Relaxed structures: PtAu8

In PtAu8, every Au atom was replaced by Zn, Cd or Hg. Each began in the structure of PtAu8, and the atoms and the lattice relaxed within its symmetry.

PtAu8 (I4/mmm), relaxed in PBEsol (our DFT code):
{"group": "I4/mmm", "cell": {"a": 8.61, "c": 4.069}, "sites": [["Au", "8h", 0.1653, 0.1653, 0.5], ["Au", "8i", 0, 0.332, 0], ["Pt", "2a", 0, 0, 0]]}

PtAu8 (I4/mmm), relaxed in optPBE-vdW (VASP):
{"group": "I4/mmm", "cell": {"a": 8.824, "c": 4.152}, "sites": [["Au", "8h", 0.165, 0.165, 0.5], ["Au", "8i", 0, 0.3318, 0], ["Pt", "2a", 0, 0, 0]]}

PtAu8 (I4/mmm), relaxed in r2SCAN+SOC (our DFT code):
{"group": "I4/mmm", "cell": {"a": 8.655, "c": 4.108}, "sites": [["Au", "8h", 0.1652, 0.1652, 0.5], ["Au", "8i", 0, 0.3319, 0], ["Pt", "2a", 0, 0, 0]]}

PtAu8 (I4/mmm), relaxed in HSE06 (our DFT code):
{"group": "I4/mmm", "cell": {"a": 8.706, "c": 4.098}, "sites": [["Au", "8h", 0.165, 0.165, 0.5], ["Au", "8i", 0, 0.3317, 0], ["Pt", "2a", 0, 0, 0]]}

PtAu8 (I4/mmm), relaxed in LDA (SIESTA):
{"group": "I4/mmm", "cell": {"a": 8.569, "c": 4.061}, "sites": [["Au", "8h", 0.1653, 0.1653, 0.5], ["Au", "8i", 0, 0.332, 0], ["Pt", "2a", 0, 0, 0]]}

PtZn8 (I4/mmm), relaxed in optPBE-vdW (VASP):
{"group": "I4/mmm", "cell": {"a": 8.365, "c": 3.862}, "sites": [["Pt", "2a", 0, 0, 0], ["Zn", "8h", 0.1661, 0.1661, 0.5], ["Zn", "8i", 0, 0.3329, 0]]}

PtZn8 (I4/mmm), relaxed in HSE06 (our DFT code):
{"group": "I4/mmm", "cell": {"a": 8.28, "c": 3.818}, "sites": [["Pt", "2a", 0, 0, 0], ["Zn", "8h", 0.1652, 0.1652, 0.5], ["Zn", "8i", 0, 0.3328, 0]]}

PtCd8 (I4/mmm), relaxed in PBEsol (our DFT code):
{"group": "I4/mmm", "cell": {"a": 9.068, "c": 4.246}, "sites": [["Cd", "8h", 0.161, 0.161, 0.5], ["Cd", "8i", 0, 0.3272, 0], ["Pt", "2a", 0, 0, 0]]}

PtCd8 (I4/mmm), relaxed in optPBE-vdW (VASP):
{"group": "I4/mmm", "cell": {"a": 9.378, "c": 4.363}, "sites": [["Cd", "8h", 0.1601, 0.1601, 0.5], ["Cd", "8i", 0, 0.326, 0], ["Pt", "2a", 0, 0, 0]]}

PtCd8 (I4/mmm), relaxed in HSE06 (our DFT code):
{"group": "I4/mmm", "cell": {"a": 9.221, "c": 4.305}, "sites": [["Cd", "8h", 0.16, 0.16, 0.5], ["Cd", "8i", 0, 0.3262, 0], ["Pt", "2a", 0, 0, 0]]}

PtCd8 (I4/mmm), relaxed in LDA (SIESTA):
{"group": "I4/mmm", "cell": {"a": 8.937, "c": 4.175}, "sites": [["Cd", "8h", 0.162, 0.162, 0.5], ["Cd", "8i", 0, 0.3289, 0], ["Pt", "2a", 0, 0, 0]]}

PtHg8 (I4/mmm), unstable to distortion according to a learned potential, relaxed in PBEsol (our DFT code):
{"group": "I4/mmm", "cell": {"a": 9.443, "c": 4.241}, "sites": [["Hg", "8h", 0.1594, 0.1594, 0.5], ["Hg", "8i", 0, 0.3263, 0], ["Pt", "2a", 0, 0, 0]]}

PtHg8 (I4/mmm), unstable to distortion according to a learned potential, relaxed in r2SCAN+SOC (our DFT code):
{"group": "I4/mmm", "cell": {"a": 9.614, "c": 4.251}, "sites": [["Hg", "8h", 0.158, 0.158, 0.5], ["Hg", "8i", 0, 0.3257, 0], ["Pt", "2a", 0, 0, 0]]}

PtHg8 (I4/mmm), unstable to distortion according to a learned potential, relaxed in HSE06 (our DFT code):
{"group": "I4/mmm", "cell": {"a": 9.629, "c": 4.3}, "sites": [["Hg", "8h", 0.1581, 0.1581, 0.5], ["Hg", "8i", 0, 0.3251, 0], ["Pt", "2a", 0, 0, 0]]}

PtZn8 (I4/mmm), held on the lattice of PtAu8, relaxed in r2SCAN (our DFT code):
{"group": "I4/mmm", "cell": {"a": 8.705, "c": 4.096}, "sites": [["Pt", "2a", 0, 0, 0], ["Zn", "8h", 0.1592, 0.1592, 0.5], ["Zn", "8i", 0, 0.3238, 0]]}

PtZn8 (I4/mmm), held on the lattice of PtAu8, relaxed in PBEsol (our DFT code):
{"group": "I4/mmm", "cell": {"a": 8.609, "c": 4.07}, "sites": [["Pt", "2a", 0, 0, 0], ["Zn", "8h", 0.1601, 0.1601, 0.5], ["Zn", "8i", 0, 0.3255, 0]]}

PtZn8 (I4/mmm), held on the lattice of PtAu8, relaxed in optPBE-vdW (VASP):
{"group": "I4/mmm", "cell": {"a": 8.823, "c": 4.153}, "sites": [["Pt", "2a", 0, 0, 0], ["Zn", "8h", 0.1601, 0.1601, 0.5], ["Zn", "8i", 0, 0.3242, 0]]}

PtZn8 (I4/mmm), held on the lattice of PtAu8, relaxed in HSE06 (our DFT code):
{"group": "I4/mmm", "cell": {"a": 8.706, "c": 4.098}, "sites": [["Pt", "2a", 0, 0, 0], ["Zn", "8h", 0.1591, 0.1591, 0.5], ["Zn", "8i", 0, 0.3246, 0]]}

PtZn8 (I4/mmm), held on the lattice of PtAu8, relaxed in LDA (SIESTA):
{"group": "I4/mmm", "cell": {"a": 8.568, "c": 4.062}, "sites": [["Pt", "2a", 0, 0, 0], ["Zn", "8h", 0.1626, 0.1626, 0.5], ["Zn", "8i", 0, 0.3284, 0]]}
